Relaxed structures: SrNiCuGa

In SrNiCuGa, one Sr atom in 8 was replaced by Ca or Ba. All runs used one cell of 32 atoms, in which the atoms and the lattice relaxed.

SrNiCuGa (R3m), relaxed in r2SCAN+rVV10:
{"group": "R3m", "cell": {"a": 4.178, "c": 15.644}, "sites": [["Cu", "3a", 0, 0, 0.1876], ["Ga", "3a", 0, 0, 0.4924], ["Ni", "3a", 0, 0, 0.8131], ["Sr", "3a", 0, 0, 0]]}

SrNiCuGa (R3m), relaxed in HSE12:
{"group": "R3m", "cell": {"a": 4.238, "c": 15.65}, "sites": [["Cu", "3a", 0, 0, 0.1876], ["Ga", "3a", 0, 0, 0.4921], ["Ni", "3a", 0, 0, 0.8134], ["Sr", "3a", 0, 0, 0.9999]]}

Ca substituting for Sr in SrNiCuGa (R3m), 1 in 8, relaxed in r2SCAN:
{"group": "R3m", "cell": {"a": 8.376, "c": 31.284}, "sites": [["Ca", "3a", 0, 0, 0.9993], ["Cu", "3a", 0, 0, 0.4065], ["Cu", "3a", 0, 0, 0.9084], ["Cu", "9b", 0, 0.5, 0.9065], ["Cu", "9b", 0.1669, 0.3337, 0.7388], ["Ga", "3a", 0, 0, 0.2537], ["Ga", "3a", 0, 0, 0.7537], ["Ga", "9b", 0.0003, 0.5002, 0.753], ["Ga", "9b", 0.1669, 0.3338, 0.5882], ["Ni", "3a", 0, 0, 0.0895], ["Ni", "3a", 0, 0, 0.5935], ["Ni", "9b", 0.0004, 0.5002, 0.5941], ["Ni", "9b", 0.1668, 0.3336, 0.4269], ["Sr", "3a", 0, 0, 0.5001], ["Sr", "9b", 0.0003, 0.5002, 0.0002], ["Sr", "9b", 0.0009, 0.5005, 0.5]]}

Ca substituting for Sr in SrNiCuGa (R3m), 1 in 8, relaxed in PBEsol:
{"group": "R3m", "cell": {"a": 8.333, "c": 30.889}, "sites": [["Ca", "3a", 0, 0, 0.0005], ["Cu", "3a", 0, 0, 0.0922], ["Cu", "3a", 0, 0, 0.594], ["Cu", "9b", 0.0004, 0.5002, 0.5951], ["Cu", "9b", 0.1667, 0.3334, 0.4274], ["Ga", "3a", 0, 0, 0.2464], ["Ga", "3a", 0, 0, 0.7462], ["Ga", "9b", 0.0004, 0.5002, 0.7452], ["Ga", "9b", 0.1668, 0.3336, 0.5803], ["Ni", "3a", 0, 0, 0.4061], ["Ni", "3a", 0, 0, 0.9096], ["Ni", "9b", 0.0003, 0.5002, 0.906], ["Ni", "9b", 0.1668, 0.3336, 0.7387], ["Sr", "3a", 0, 0, 0.4999], ["Sr", "9b", 0.1668, 0.3337, 0.3331], ["Sr", "9b", 0.1671, 0.3342, 0.8333]]}

Ca substituting for Sr in SrNiCuGa (R3m), 1 in 8, relaxed in r2SCAN+rVV10:
{"group": "R3m", "cell": {"a": 8.345, "c": 31.061}, "sites": [["Ca", "3a", 0, 0, 0.9993], ["Cu", "3a", 0, 0, 0.4062], ["Cu", "3a", 0, 0, 0.908], ["Cu", "9b", 0, 0.5, 0.9062], ["Cu", "9b", 0.1669, 0.3337, 0.7385], ["Ga", "3a", 0, 0, 0.2537], ["Ga", "3a", 0, 0, 0.7536], ["Ga", "9b", 0.0003, 0.5002, 0.753], ["Ga", "9b", 0.1669, 0.3338, 0.5882], ["Ni", "3a", 0, 0, 0.0898], ["Ni", "3a", 0, 0, 0.5937], ["Ni", "9b", 0.0003, 0.5002, 0.5944], ["Ni", "9b", 0.1668, 0.3337, 0.4271], ["Sr", "3a", 0, 0, 0.5001], ["Sr", "9b", 0.0004, 0.5002, 0.0003], ["Sr", "9b", 0.0008, 0.5004, 0.5]]}

Ca substituting for Sr in SrNiCuGa (R3m), 1 in 8, relaxed in HSE12:
{"group": "R3m", "cell": {"a": 8.463, "c": 31.087}, "sites": [["Ca", "3a", 0, 0, 0.0004], ["Cu", "3a", 0, 0, 0.0919], ["Cu", "3a", 0, 0, 0.5938], ["Cu", "9b", 0, 0.5, 0.0938], ["Cu", "9b", 0.0003, 0.5002, 0.5949], ["Ga", "3a", 0, 0, 0.2463], ["Ga", "3a", 0, 0, 0.7461], ["Ga", "9b", 0.0006, 0.5003, 0.745], ["Ga", "9b", 0.167, 0.3341, 0.5801], ["Ni", "3a", 0, 0, 0.4064], ["Ni", "3a", 0, 0, 0.9099], ["Ni", "9b", 0.0003, 0.5002, 0.9064], ["Ni", "9b", 0.1667, 0.3334, 0.7392], ["Sr", "3a", 0, 0, 0.4999], ["Sr", "9b", 0.1669, 0.3338, 0.3331], ["Sr", "9b", 0.1672, 0.3344, 0.8334]]}

Ca substituting for Sr in SrNiCuGa (R3m), 1 in 8, relaxed in HSE06:
{"group": "R3m", "cell": {"a": 8.463, "c": 31.174}, "sites": [["Ca", "3a", 0, 0, 0.0004], ["Cu", "3a", 0, 0, 0.0919], ["Cu", "3a", 0, 0, 0.5938], ["Cu", "9b", 0, 0.5, 0.0939], ["Cu", "9b", 0.0003, 0.5002, 0.595], ["Ga", "3a", 0, 0, 0.2463], ["Ga", "3a", 0, 0, 0.7461], ["Ga", "9b", 0.0006, 0.5003, 0.745], ["Ga", "9b", 0.167, 0.334, 0.5801], ["Ni", "3a", 0, 0, 0.4063], ["Ni", "3a", 0, 0, 0.9099], ["Ni", "9b", 0.0003, 0.5002, 0.9063], ["Ni", "9b", 0.1667, 0.3335, 0.7391], ["Sr", "3a", 0, 0, 0.4999], ["Sr", "9b", 0.1669, 0.3338, 0.3331], ["Sr", "9b", 0.1672, 0.3344, 0.8334]]}

Ba substituting for Sr in SrNiCuGa (R3m), 1 in 8, relaxed in r2SCAN:
{"group": "R3m", "cell": {"a": 8.398, "c": 31.742}, "sites": [["Ba", "3a", 0, 0, 0.0006], ["Cu", "3a", 0, 0, 0.4063], ["Cu", "3a", 0, 0, 0.9051], ["Cu", "9b", 0.0001, 0.5001, 0.9064], ["Cu", "9b", 0.0007, 0.5003, 0.4076], ["Ga", "3a", 0, 0, 0.2538], ["Ga", "3a", 0, 0, 0.754], ["Ga", "9b", 0.001, 0.5005, 0.2526], ["Ga", "9b", 0.1672, 0.3345, 0.0882], ["Ni", "3a", 0, 0, 0.0953], ["Ni", "3a", 0, 0, 0.5931], ["Ni", "9b", 0.0003, 0.5002, 0.0929], ["Ni", "9b", 0.1668, 0.3335, 0.9257], ["Sr", "3a", 0, 0, 0.4999], ["Sr", "9b", 0.1668, 0.3336, 0.3331], ["Sr", "9b", 0.167, 0.334, 0.8334]]}

Ba substituting for Sr in SrNiCuGa (R3m), 1 in 8, relaxed in PBEsol:
{"group": "R3m", "cell": {"a": 8.354, "c": 31.314}, "sites": [["Ba", "3a", 0, 0, 0.9996], ["Cu", "3a", 0, 0, 0.0953], ["Cu", "3a", 0, 0, 0.5942], ["Cu", "9b", 0.1667, 0.3335, 0.4275], ["Cu", "9b", 0.167, 0.334, 0.9264], ["Ga", "3a", 0, 0, 0.2459], ["Ga", "3a", 0, 0, 0.7463], ["Ga", "9b", 0.001, 0.5005, 0.2452], ["Ga", "9b", 0.1671, 0.3343, 0.0806], ["Ni", "3a", 0, 0, 0.4064], ["Ni", "3a", 0, 0, 0.9047], ["Ni", "9b", 0.0001, 0.5, 0.407], ["Ni", "9b", 0.1668, 0.3336, 0.2399], ["Sr", "3a", 0, 0, 0.5], ["Sr", "9b", 0.0003, 0.5001, 0.0002], ["Sr", "9b", 0.0007, 0.5003, 0.4999]]}

Ba substituting for Sr in SrNiCuGa (R3m), 1 in 8, relaxed in r2SCAN+rVV10:
{"group": "R3m", "cell": {"a": 8.366, "c": 31.512}, "sites": [["Ba", "3a", 0, 0, 0.0006], ["Cu", "3a", 0, 0, 0.406], ["Cu", "3a", 0, 0, 0.9048], ["Cu", "9b", 0.0001, 0.5001, 0.9061], ["Cu", "9b", 0.0007, 0.5003, 0.4073], ["Ga", "3a", 0, 0, 0.2538], ["Ga", "3a", 0, 0, 0.754], ["Ga", "9b", 0.001, 0.5005, 0.2526], ["Ga", "9b", 0.1672, 0.3345, 0.0882], ["Ni", "3a", 0, 0, 0.0955], ["Ni", "3a", 0, 0, 0.5934], ["Ni", "9b", 0.0003, 0.5002, 0.0932], ["Ni", "9b", 0.1667, 0.3335, 0.926], ["Sr", "3a", 0, 0, 0.5], ["Sr", "9b", 0.1668, 0.3337, 0.3331], ["Sr", "9b", 0.167, 0.334, 0.8335]]}

Ba substituting for Sr in SrNiCuGa (R3m), 1 in 8, relaxed in HSE12:
{"group": "R3m", "cell": {"a": 8.488, "c": 31.525}, "sites": [["Ba", "3a", 0, 0, 0.0005], ["Cu", "3a", 0, 0, 0.4059], ["Cu", "3a", 0, 0, 0.9047], ["Cu", "9b", 0.0002, 0.5001, 0.9061], ["Cu", "9b", 0.0006, 0.5003, 0.4073], ["Ga", "3a", 0, 0, 0.254], ["Ga", "3a", 0, 0, 0.7543], ["Ga", "9b", 0.0012, 0.5006, 0.2529], ["Ga", "9b", 0.1674, 0.3348, 0.0881], ["Ni", "3a", 0, 0, 0.0952], ["Ni", "3a", 0, 0, 0.5932], ["Ni", "9b", 0.0001, 0.5001, 0.5925], ["Ni", "9b", 0.0005, 0.5002, 0.093], ["Sr", "3a", 0, 0, 0.4999], ["Sr", "9b", 0.1669, 0.3338, 0.3331], ["Sr", "9b", 0.1672, 0.3343, 0.8335]]}

Ba substituting for Sr in SrNiCuGa (R3m), 1 in 8, relaxed in HSE06:
{"group": "R3m", "cell": {"a": 8.487, "c": 31.611}, "sites": [["Ba", "3a", 0, 0, 0.9995], ["Cu", "3a", 0, 0, 0.0952], ["Cu", "3a", 0, 0, 0.5941], ["Cu", "9b", 0.1668, 0.3335, 0.4273], ["Cu", "9b", 0.167, 0.334, 0.9261], ["Ga", "3a", 0, 0, 0.2457], ["Ga", "3a", 0, 0, 0.746], ["Ga", "9b", 0.0014, 0.5007, 0.2452], ["Ga", "9b", 0.1672, 0.3344, 0.0804], ["Ni", "3a", 0, 0, 0.4068], ["Ni", "3a", 0, 0, 0.9048], ["Ni", "9b", 0.1667, 0.3334, 0.7407], ["Ni", "9b", 0.1669, 0.3337, 0.2403], ["Sr", "3a", 0, 0, 0.5001], ["Sr", "9b", 0.0004, 0.5002, 0.0002], ["Sr", "9b", 0.0009, 0.5004, 0.4999]]}
